Ni10CuPd (P-6m2)

Ni10CuPd was built from Co5Ag (P-6m2; itself made from Co by substitution) by replacing Ag by Cu, then making a 1 + 1 superlattice of Cu and Pd (0001) planes, then replacing Co by Ni.

Method
We optimised the atoms and lattice with plane-wave PBEsol in Quantum ESPRESSO, keeping the symmetry. For comparison we relaxed it with the machine-learned potential MACE-MPA-0.

Computing times, on virtual CPUs of a shared Intel Xeon server
Method | k-points | One run
PBEsol (Quantum ESPRESSO) | 14×14×1 | 9.1 min on 8 CPUs
TM (VASP) | 14×14×1 | not given
MACE-MPA-0 | n/a | under 1 s on 1 CPU
One run is the wall time to compute the 12-atom cell from scratch, at fixed geometry with those k-points, plus any analysis of its bands, orbitals and charges, which differs between methods.

The spins were started parallel, and another order may lie lower.

Structure
The crystal is hexagonal (P-6m2). Its primitive cell in fractional coordinates:
a, b, c = 2.498, 2.498, 24.292 Å; α, β, γ = 90°, 90°, 120°
Ni 0.6667 0.3333 0.1589
Ni 0.6667 0.3333 0.6659
Ni 0.6667 0.3333 0.3411
Ni 0.6667 0.3333 0.8341
Ni 0.3333 0.6667 0.422
Ni 0.3333 0.6667 0.9152
Ni 0.6667 0.3333 0.9965
Ni 0.6667 0.3333 0.5035
Ni 0.3333 0.6667 0.078
Ni 0.3333 0.6667 0.5848
Pd 0.3333 0.6667 0.25
Cu 0.3333 0.6667 0.75

Properties
Property | Method and value
Formation energy (eV/atom) | PBEsol gives 0.071, MACE-MPA-0 gives 0.058
Spin moment per atom (μB) | PBEsol gives 0.58
Volume per atom (Å³) | PBEsol gives 10.94, MACE-MPA-0 gives 11.47
Bulk modulus (GPa) | MACE-MPA-0 gives 188

It has no band gap in PBEsol, and the states at the Fermi level are mainly Ni d. r2SCAN in the program GPAW has no result, as it didn't converge within the allowed steps.

Stability
At 0 K, MACE-MPA-0 finds no imaginary vibration at the zone centre. In PBEsol it is unstable against its elements.